Relaxed structures: BeZnGe2As4

Films of BeZnGe2As4 with (100) faces were cut to different thicknesses. Each has the bulk's composition, and bare surfaces. The in-plane lattice was held at the bulk's, and all atoms relaxed.

BeZnGe2As4 (I-4), relaxed in r2SCAN+D3(BJ)-ATM:
{"group": "I-4", "cell": {"a": 5.508, "c": 11.006}, "sites": [["As", "8g", 0.2359, 0.2367, 0.8801], ["Be", "2a", 0, 0, 0], ["Ge", "2b", 0, 0, 0.5], ["Ge", "2c", 0, 0.5, 0.25], ["Zn", "2d", 0, 0.5, 0.75]]}

The (100) surface of BeZnGe2As4 (I-4), 8.3 Å film, relaxed in HSE06:
24
Lattice="11.0611 0 0 0 5.5384 0 0 0 21.1154" pbc="T T F"
As 6.148 1.452 6.27
As 4.53 5.393 7.293
Ge 0.419 2.61 7.516
Zn 7.869 0.636 7.809
Ge 2.259 0.645 7.939
Be 5.733 2.788 7.992
As 9.883 1.345 9.064
As 7.144 4.118 9.082
As 4.378 1.469 9.231
As 1.269 4.294 9.209
Ge 5.805 0 10.558
Be 10.955 0 10.558
Zn 2.567 2.769 10.558
Ge 8.609 2.769 10.558
As 1.269 1.244 11.906
As 4.378 4.069 11.884
As 7.144 1.42 12.033
As 9.883 4.193 12.051
Be 5.733 2.75 13.123
Ge 2.259 4.894 13.177
Zn 7.869 4.903 13.306
Ge 0.419 2.928 13.599
As 4.53 0.145 13.822
As 6.148 4.086 14.846

The (100) surface of BeZnGe2As4 (I-4), 8.3 Å film, relaxed in PBEsol:
24
Lattice="11.0296 0 0 0 5.5102 0 0 0 21.1154" pbc="T T F"
As 6.139 1.397 6.334
As 4.547 5.261 7.324
Ge 0.451 2.573 7.526
Zn 7.832 0.651 7.879
Ge 2.282 0.612 7.967
Be 5.629 2.868 7.968
As 9.869 1.325 9.054
As 7.13 4.088 9.069
As 4.344 1.489 9.241
As 1.249 4.249 9.231
Ge 5.803 0 10.558
Be 10.921 0 10.558
Zn 2.57 2.755 10.558
Ge 8.6 2.755 10.558
As 1.249 1.262 11.884
As 4.344 4.021 11.874
As 7.13 1.422 12.046
As 9.869 4.185 12.061
Be 5.629 2.642 13.148
Ge 2.282 4.898 13.148
Zn 7.832 4.859 13.237
Ge 0.451 2.937 13.589
As 4.547 0.25 13.792
As 6.139 4.113 14.781

The (100) surface of BeZnGe2As4 (I-4), 8.3 Å film, relaxed in r2SCAN:
24
Lattice="11.0508 0 0 0 5.5304 0 0 0 21.1154" pbc="T T F"
As 6.184 1.421 6.287
As 4.536 5.354 7.266
Ge 0.417 2.595 7.517
Zn 7.864 0.617 7.84
Ge 2.263 0.63 7.92
Be 5.713 2.792 7.978
As 9.87 1.339 9.064
As 7.124 4.108 9.086
As 4.343 1.468 9.216
As 1.277 4.271 9.205
Ge 5.776 0 10.558
Be 10.957 0 10.558
Zn 2.574 2.765 10.558
Ge 8.596 2.765 10.558
As 1.277 1.259 11.911
As 4.343 4.063 11.9
As 7.124 1.422 12.029
As 9.87 4.192 12.052
Be 5.713 2.739 13.138
Ge 2.263 4.901 13.195
Zn 7.864 4.913 13.275
Ge 0.417 2.935 13.599
As 4.536 0.177 13.849
As 6.184 4.109 14.829

The (100) surface of BeZnGe2As4 (I-4), 8.3 Å film, relaxed in r2SCAN+D3(BJ)-ATM:
24
Lattice="11.0053 0 0 0 5.5077 0 0 0 21.1154" pbc="T T F"
As 6.157 1.41 6.297
As 4.521 5.309 7.278
Ge 0.411 2.592 7.516
Zn 7.835 0.616 7.849
Ge 2.257 0.62 7.925
Be 5.668 2.805 7.973
As 9.833 1.332 9.066
As 7.098 4.089 9.089
As 4.325 1.464 9.219
As 1.272 4.251 9.21
Ge 5.756 0 10.558
Be 10.914 0 10.558
Zn 2.573 2.754 10.558
Ge 8.565 2.754 10.558
As 1.272 1.257 11.905
As 4.325 4.044 11.897
As 7.098 1.419 12.026
As 9.833 4.176 12.05
Be 5.668 2.703 13.142
Ge 2.257 4.888 13.191
Zn 7.835 4.892 13.267
Ge 0.411 2.916 13.599
As 4.521 0.198 13.838
As 6.157 4.098 14.818

The (100) surface of BeZnGe2As4 (I-4), 11.0 Å film, relaxed in HSE06:
32
Lattice="11.0611 0 0 0 5.5384 0 0 0 23.8706" pbc="T T F"
As 6.168 1.504 6.27
As 4.511 5.449 7.227
Ge 0.34 2.626 7.468
Zn 7.828 0.617 7.839
Ge 2.234 0.705 7.847
Be 5.711 2.714 8.052
As 9.842 1.354 9.09
As 7.003 4.154 9.135
As 1.341 4.301 9.086
As 4.329 1.382 9.237
Be 0.015 5.514 10.431
Ge 8.444 2.754 10.543
Zn 2.724 2.955 10.541
Ge 5.679 5.503 10.707
As 1.422 1.268 11.772
As 9.838 4.275 11.82
As 6.953 1.501 12.099
As 4.308 4.033 12.051
Ge 0.149 2.805 13.164
Ge 2.914 0.015 13.328
Zn 8.255 5.353 13.33
Be 5.545 2.794 13.44
As 9.859 1.388 14.633
As 1.472 4.154 14.735
As 4.311 1.415 14.78
As 6.871 4.007 14.785
Be 0.18 0.055 15.818
Ge 7.764 2.065 16.024
Zn 2.297 2.152 16.032
Ge 5.87 0.143 16.402
As 10.041 2.858 16.644
As 0.637 1.265 17.6

The (100) surface of BeZnGe2As4 (I-4), 11.0 Å film, relaxed in PBEsol:
32
Lattice="11.0296 0 0 0 5.5102 0 0 0 23.8706" pbc="T T F"
As 6.166 1.469 6.317
As 4.521 5.359 7.271
Ge 0.35 2.587 7.485
Ge 2.231 0.682 7.879
Zn 7.793 0.659 7.907
Be 5.638 2.792 8.028
As 9.821 1.335 9.108
As 6.994 4.15 9.127
As 1.334 4.247 9.114
As 4.303 1.42 9.236
Be 0.018 5.473 10.445
Ge 8.422 2.749 10.558
Zn 2.714 2.92 10.557
Ge 5.668 5.498 10.705
As 1.418 1.248 11.746
As 9.814 4.271 11.845
As 4.299 3.995 12.026
As 6.933 1.507 12.125
Ge 0.153 2.767 13.166
Ge 2.908 0.006 13.312
Zn 8.229 5.345 13.313
Be 5.533 2.792 13.426
As 9.817 1.335 14.634
As 1.48 4.116 14.743
As 4.307 1.42 14.763
As 6.849 4.018 14.756
Be 0.124 5.473 15.843
Zn 2.278 2.096 15.963
Ge 7.746 2.073 15.991
Ge 5.865 0.168 16.385
As 10.036 2.906 16.599
As 0.651 1.287 17.554

The (100) surface of BeZnGe2As4 (I-4), 11.0 Å film, relaxed in r2SCAN:
32
Lattice="11.0508 0 0 0 5.5304 0 0 0 23.8706" pbc="T T F"
As 6.201 1.481 6.286
As 4.511 5.434 7.221
Ge 0.336 2.615 7.473
Ge 2.226 0.696 7.84
Zn 7.826 0.606 7.863
Be 5.707 2.711 8.047
As 9.826 1.347 9.089
As 6.999 4.145 9.132
As 1.346 4.28 9.09
As 4.299 1.396 9.234
Be 0.016 5.501 10.431
Ge 8.433 2.747 10.547
Zn 2.721 2.952 10.553
Ge 5.665 5.5 10.697
As 1.419 1.277 11.767
As 9.825 4.269 11.827
As 4.3 4.027 12.043
As 6.944 1.488 12.103
Ge 0.14 2.795 13.173
Ge 2.908 0.018 13.323
Zn 8.246 5.343 13.318
Be 5.541 2.795 13.439
As 9.825 1.369 14.637
As 1.473 4.15 14.738
As 4.3 1.418 14.781
As 6.872 4.015 14.78
Be 0.181 0.054 15.824
Ge 7.751 2.069 16.03
Zn 2.301 2.159 16.008
Ge 5.862 0.15 16.398
As 10.037 2.862 16.65
As 0.675 1.284 17.585

The (100) surface of BeZnGe2As4 (I-4), 11.0 Å film, relaxed in r2SCAN+D3(BJ)-ATM:
32
Lattice="11.0053 0 0 0 5.5077 0 0 0 23.8706" pbc="T T F"
As 6.175 1.47 6.301
As 4.496 5.39 7.236
Ge 0.327 2.61 7.479
Ge 2.216 0.686 7.847
Zn 7.798 0.607 7.877
Be 5.665 2.724 8.044
As 9.79 1.34 9.102
As 6.975 4.129 9.14
As 1.339 4.258 9.101
As 4.279 1.395 9.236
Be 0.019 5.477 10.441
Ge 8.402 2.737 10.554
Zn 2.71 2.936 10.559
Ge 5.644 5.482 10.698
As 1.414 1.267 11.767
As 9.788 4.253 11.833
As 4.285 4.009 12.038
As 6.917 1.486 12.103
Ge 0.141 2.779 13.173
Ge 2.899 0.017 13.316
Zn 8.213 5.325 13.312
Be 5.522 2.785 13.43
As 9.782 1.359 14.635
As 1.472 4.133 14.73
As 4.288 1.414 14.769
As 6.842 4.003 14.77
Be 0.162 0.03 15.826
Zn 2.296 2.147 15.994
Ge 7.719 2.068 16.024
Ge 5.829 0.144 16.391
As 9.998 2.871 16.634
As 0.672 1.284 17.57

The (100) surface of BeZnGe2As4 (I-4), 13.8 Å film, relaxed in HSE06:
40
Lattice="11.0611 0 0 0 5.5384 0 0 0 26.6258" pbc="T T F"
As 6.127 1.515 6.26
As 4.484 5.453 7.227
Ge 0.339 2.624 7.475
Zn 7.805 0.628 7.812
Ge 2.211 0.696 7.858
Be 5.676 2.733 8.038
As 9.833 1.329 9.064
As 6.979 4.166 9.108
As 1.328 4.297 9.109
As 4.299 1.399 9.236
Ge 8.456 2.769 10.482
Be 11.045 5.491 10.458
Zn 2.693 2.94 10.574
Ge 5.656 5.507 10.685
As 1.339 1.299 11.808
As 9.827 4.217 11.847
As 6.996 1.504 12.003
As 4.288 4.047 12.062
Ge 2.795 0 13.313
Zn 8.405 0 13.313
Ge 0.076 2.769 13.313
Be 5.656 2.769 13.313
As 4.288 1.491 14.564
As 6.996 4.035 14.623
As 9.827 1.321 14.779
As 1.339 4.239 14.817
Ge 5.656 0.031 15.941
Zn 2.693 2.598 16.052
Ge 8.456 2.769 16.143
Be 11.045 0.047 16.168
As 4.299 4.14 17.39
As 1.328 1.241 17.516
As 6.979 1.373 17.518
As 9.833 4.209 17.562
Be 5.676 2.806 18.588
Ge 2.211 4.842 18.767
Zn 7.805 4.91 18.814
Ge 0.339 2.915 19.151
As 4.484 0.086 19.399
As 6.127 4.024 20.366

The (100) surface of BeZnGe2As4 (I-4), 13.8 Å film, relaxed in PBEsol:
40
Lattice="11.0296 0 0 0 5.5102 0 0 0 26.6258" pbc="T T F"
As 6.124 1.473 6.309
As 4.493 5.364 7.28
Ge 0.358 2.591 7.499
Ge 2.21 0.675 7.9
Zn 7.766 0.66 7.883
Be 5.608 2.787 8.027
As 9.813 1.305 9.073
As 6.964 4.155 9.109
As 1.325 4.245 9.152
As 4.269 1.43 9.253
Ge 8.438 2.756 10.493
Be 11.014 5.46 10.473
Zn 2.688 2.914 10.609
Ge 5.642 5.492 10.694
As 1.33 1.291 11.792
As 9.794 4.218 11.862
As 6.987 1.497 12.029
As 4.277 4.011 12.066
Ge 2.779 0 13.313
Zn 8.377 0 13.313
Ge 0.073 2.755 13.313
Be 5.649 2.755 13.313
As 4.277 1.5 14.56
As 6.987 4.013 14.597
As 9.794 1.292 14.764
As 1.33 4.219 14.834
Ge 5.642 0.018 15.932
Zn 2.688 2.596 16.017
Ge 8.438 2.755 16.133
Be 11.014 0.05 16.152
As 4.269 4.08 17.372
As 1.325 1.265 17.473
As 6.964 1.355 17.517
As 9.813 4.205 17.553
Be 5.608 2.724 18.599
Ge 2.21 4.835 18.725
Zn 7.766 4.85 18.743
Ge 0.358 2.92 19.127
As 4.493 0.147 19.346
As 6.124 4.037 20.316

The (100) surface of BeZnGe2As4 (I-4), 13.8 Å film, relaxed in r2SCAN:
40
Lattice="11.0508 0 0 0 5.5304 0 0 0 26.6258" pbc="T T F"
As 6.161 1.489 6.276
As 4.485 5.435 7.222
Ge 0.337 2.611 7.481
Zn 7.801 0.616 7.839
Ge 2.205 0.687 7.856
Be 5.674 2.723 8.035
As 9.816 1.322 9.065
As 6.975 4.157 9.109
As 1.332 4.275 9.116
As 4.271 1.41 9.237
Ge 8.447 2.763 10.49
Be 11.034 5.48 10.459
Zn 2.69 2.939 10.587
Ge 5.643 5.504 10.679
As 1.341 1.305 11.804
As 9.811 4.218 11.857
As 6.991 1.492 12.01
As 4.279 4.039 12.057
Ge 2.789 0 13.313
Zn 8.394 0 13.313
Ge 0.073 2.765 13.313
Be 5.651 2.765 13.313
As 4.279 1.492 14.569
As 6.991 4.039 14.615
As 9.811 1.312 14.769
As 1.341 4.226 14.822
Ge 5.643 0.026 15.946
Zn 2.69 2.592 16.039
Ge 8.447 2.767 16.136
Be 11.034 0.051 16.166
As 4.271 4.121 17.389
As 1.332 1.255 17.509
As 6.975 1.374 17.517
As 9.816 4.208 17.561
Be 5.674 2.807 18.591
Ge 2.205 4.844 18.77
Zn 7.801 4.914 18.787
Ge 0.337 2.92 19.145
As 4.485 0.095 19.404
As 6.161 4.041 20.35

The (100) surface of BeZnGe2As4 (I-4), 13.8 Å film, relaxed in r2SCAN+D3(BJ)-ATM:
40
Lattice="11.0053 0 0 0 5.5077 0 0 0 26.6258" pbc="T T F"
As 6.133 1.479 6.295
As 4.468 5.393 7.243
Ge 0.329 2.608 7.492
Zn 7.772 0.617 7.856
Ge 2.195 0.678 7.869
Be 5.632 2.735 8.04
As 9.781 1.315 9.079
As 6.949 4.14 9.122
As 1.327 4.254 9.134
As 4.252 1.408 9.246
Ge 8.415 2.752 10.5
Be 10.991 5.458 10.472
Zn 2.683 2.923 10.598
Ge 5.621 5.484 10.687
As 1.336 1.298 11.808
As 9.772 4.203 11.863
As 6.963 1.488 12.016
As 4.264 4.021 12.061
Ge 2.778 0 13.313
Zn 8.358 0 13.313
Ge 0.074 2.754 13.313
Be 5.63 2.754 13.313
As 4.264 1.486 14.564
As 6.963 4.02 14.61
As 9.772 1.305 14.763
As 1.336 4.21 14.818
Ge 5.621 0.024 15.939
Zn 2.683 2.585 16.028
Ge 8.415 2.756 16.126
Be 10.991 0.05 16.154
As 4.252 4.1 17.379
As 1.327 1.254 17.492
As 6.949 1.367 17.504
As 9.781 4.193 17.547
Be 5.632 2.773 18.586
Ge 2.195 4.83 18.757
Zn 7.772 4.891 18.77
Ge 0.329 2.9 19.133
As 4.468 0.115 19.383
As 6.133 4.029 20.331
